Relaxed structures: CuC4NH3I

Sheets with different numbers of (010) layers were taken from layered CuC4NH3I, stacked as in the bulk. Each sheet stands free in vacuum, and its atoms and in-plane lattice relaxed.

CuC4NH3I (P-1), relaxed in rev-vdW-DF2 (Quantum ESPRESSO):
{"group": "P-1", "cell": {"a": 4.244, "b": 7.501, "c": 8.976, "alpha": 112.54, "beta": 94.15, "gamma": 101.8}, "sites": [["C", "2i", 0.0162, 0.0069, 0.9237], ["C", "2i", 0.2752, 0.1557, 0.9191], ["C", "2i", 0.436, 0.2617, 0.2089], ["C", "2i", 0.4825, 0.2838, 0.0626], ["Cu", "2i", 0.1757, 0.0918, 0.4294], ["H", "2i", 0.3088, 0.1644, 0.8017], ["H", "2i", 0.3118, 0.5987, 0.9347], ["H", "2i", 0.3948, 0.6399, 0.677], ["I", "2i", 0.2054, 0.7213, 0.3899], ["N", "2i", 0.1985, 0.1205, 0.2177]]}

A sheet of CuC4NH3I (P-1), 1 layer, relaxed in HSE06+D3 (VASP):
20
Lattice="4.2526 0.0242 0 -0.6222 8.9538 0 0 0 18.3705" pbc="T T F"
H 2.148 0.693 6.424
H 1.908 7.207 6.733
C 2.786 0.345 7.227
I 0.99 4.39 7.278
C 2.379 7.923 7.397
H 3.18 2.293 8.028
C 3.354 1.226 8.102
N 3.109 7.416 8.369
Cu 3.154 5.359 8.579
C 4.169 0.726 9.134
C -0.539 8.252 9.237
Cu 0.477 3.619 9.792
N 0.522 1.562 10.001
H 0.45 6.685 10.343
C 0.276 7.752 10.269
C 1.251 1.055 10.974
I 2.64 4.588 11.093
C 0.845 8.633 11.144
H 1.723 1.771 11.638
H 1.482 8.285 11.946

A sheet of CuC4NH3I (P-1), 1 layer, relaxed in rev-vdW-DF2 (Quantum ESPRESSO):
20
Lattice="4.1693 0.0015 0 -0.6578 8.9379 0 0 0 18.3705" pbc="T T F"
H 2.071 0.623 6.371
H 1.853 7.111 6.682
C 2.711 0.285 7.194
I 1.008 4.319 7.28
C 2.301 7.848 7.361
H 3.043 2.264 8.012
C 3.247 1.189 8.086
N 3.036 7.348 8.358
Cu 3.165 5.358 8.587
C 4.066 0.706 9.13
C -0.554 8.233 9.241
Cu 0.346 3.581 9.784
N 0.475 1.592 10.013
C 0.264 7.75 10.285
H 0.469 6.675 10.358
C 1.211 1.091 11.009
I 2.504 4.62 11.091
C 0.801 8.654 11.176
H 1.659 1.828 11.689
H 1.441 8.317 12

A sheet of CuC4NH3I (P-1), 1 layer, relaxed in r2SCAN+D3(BJ) (VASP):
20
Lattice="4.1798 0.0108 0 -0.6395 8.8938 0 0 0 18.3705" pbc="T T F"
H 2.08 0.646 6.404
H 1.86 7.103 6.712
C 2.716 0.307 7.213
I 1 4.319 7.288
C 2.312 7.828 7.38
H 3.074 2.267 8.024
C 3.266 1.202 8.096
N 3.046 7.324 8.366
Cu 3.16 5.33 8.591
C 4.084 0.714 9.131
C -0.543 8.191 9.24
Cu 0.38 3.575 9.78
N 0.494 1.581 10.005
H 0.466 6.637 10.346
C 0.275 7.702 10.274
C 1.228 1.076 10.991
I 2.54 4.585 11.082
C 0.824 8.597 11.158
H 1.681 1.801 11.659
H 1.46 8.259 11.967

A sheet of CuC4NH3I (P-1), 2 layers, relaxed in HSE06+D3 (VASP):
40
Lattice="4.2714 0.0069 0 -0.6604 8.9786 0 0 0 25.0818" pbc="T T F"
H 2.14 0.685 6.384
H 1.904 7.229 6.667
C 2.795 0.341 7.174
I 1.017 4.402 7.214
C 2.375 7.947 7.329
C 3.364 1.223 8.048
H 3.174 2.287 7.983
N 3.13 7.445 8.285
Cu 3.212 5.393 8.472
C 4.202 0.728 9.063
C -0.538 8.299 9.152
Cu 0.453 3.629 9.725
N 0.537 1.585 9.927
H 0.495 6.74 10.228
C 0.302 7.804 10.168
C 1.29 1.083 10.883
I 2.644 4.634 10.979
C 0.871 8.687 11.038
H 1.765 1.792 11.552
H 1.529 8.358 11.832
H -0.105 6.61 13.25
H 0.319 4.197 13.53
C 0.553 6.281 14.044
I 3.711 1.362 14.103
C 0.794 4.906 14.199
C 1.121 7.164 14.914
H 0.928 8.227 14.854
N 1.547 4.404 15.154
Cu 1.631 2.36 15.357
C 1.962 6.668 15.93
C 2.154 5.268 16.019
Cu 3.143 0.603 16.61
N 2.565 7.53 16.796
C 2.991 4.773 17.034
H 3.182 3.709 17.098
C 3.32 7.027 17.753
I 1.067 1.587 17.868
C 3.561 5.655 17.908
H -0.481 7.739 18.415
H -0.055 5.304 18.697

A sheet of CuC4NH3I (P-1), 2 layers, relaxed in rev-vdW-DF2 (Quantum ESPRESSO):
40
Lattice="4.1931 -0.0106 0 -0.6854 8.9475 0 0 0 25.0818" pbc="T T F"
H 2.029 0.608 6.362
H 1.819 7.11 6.644
C 2.691 0.271 7.168
I 1.011 4.313 7.229
C 2.273 7.847 7.32
H 3.023 2.248 7.991
C 3.239 1.175 8.054
N 3.037 7.349 8.296
Cu 3.196 5.36 8.506
C 4.086 0.695 9.076
C -0.568 8.246 9.172
Cu 0.322 3.576 9.726
N 0.488 1.594 9.947
C 0.284 7.766 10.193
H 0.502 6.692 10.252
C 1.259 1.098 10.917
I 2.51 4.634 11.012
C 0.839 8.67 11.07
H 1.729 1.827 11.59
H 1.512 8.349 11.875
H -0.177 6.557 13.207
H 0.292 4.131 13.492
C 0.497 6.235 14.012
I 3.704 1.313 14.07
C 0.762 4.86 14.165
H 0.834 8.213 14.83
C 1.052 7.139 14.889
N 1.533 4.364 15.135
Cu 1.699 2.382 15.356
C 1.904 6.66 15.909
C 2.129 5.253 16.006
Cu 3.018 0.587 16.576
N 2.491 7.546 16.786
C 2.975 4.773 17.028
H 3.191 3.699 17.091
C 3.256 7.048 17.762
I 1.01 1.645 17.853
C 3.523 5.676 17.914
H -0.483 7.796 18.437
H -0.008 5.351 18.72

A sheet of CuC4NH3I (P-1), 2 layers, relaxed in r2SCAN+D3(BJ) (VASP):
40
Lattice="4.1893 0.0045 0 -0.6527 8.9019 0 0 0 25.0818" pbc="T T F"
H 2.076 0.647 6.367
H 1.862 7.114 6.663
C 2.723 0.309 7.169
I 1.014 4.331 7.241
C 2.316 7.84 7.329
H 3.078 2.268 7.984
C 3.276 1.204 8.051
N 3.064 7.338 8.306
Cu 3.183 5.344 8.531
C 4.108 0.718 9.074
C -0.531 8.211 9.176
Cu 0.381 3.581 9.723
N 0.518 1.593 9.942
C 0.307 7.725 10.198
H 0.506 6.661 10.26
C 1.272 1.092 10.912
I 2.553 4.606 11.014
C 0.867 8.621 11.072
H 1.737 1.809 11.58
H 1.524 8.297 11.872
H -0.136 6.541 13.21
H 0.304 4.128 13.501
C 0.521 6.218 14.01
I 3.677 1.335 14.068
C 0.769 4.845 14.17
H 0.882 8.177 14.822
C 1.081 7.113 14.884
N 1.523 4.344 15.14
Cu 1.66 2.356 15.358
C 1.919 6.627 15.906
C 2.122 5.223 16.008
Cu 3.047 0.597 16.55
N 2.514 7.505 16.775
C 2.954 4.737 17.031
H 3.152 3.673 17.098
I 1.027 1.606 17.841
C 3.261 7.003 17.753
C 3.507 5.632 17.913
H -0.474 7.724 18.419
H -0.036 5.29 18.715
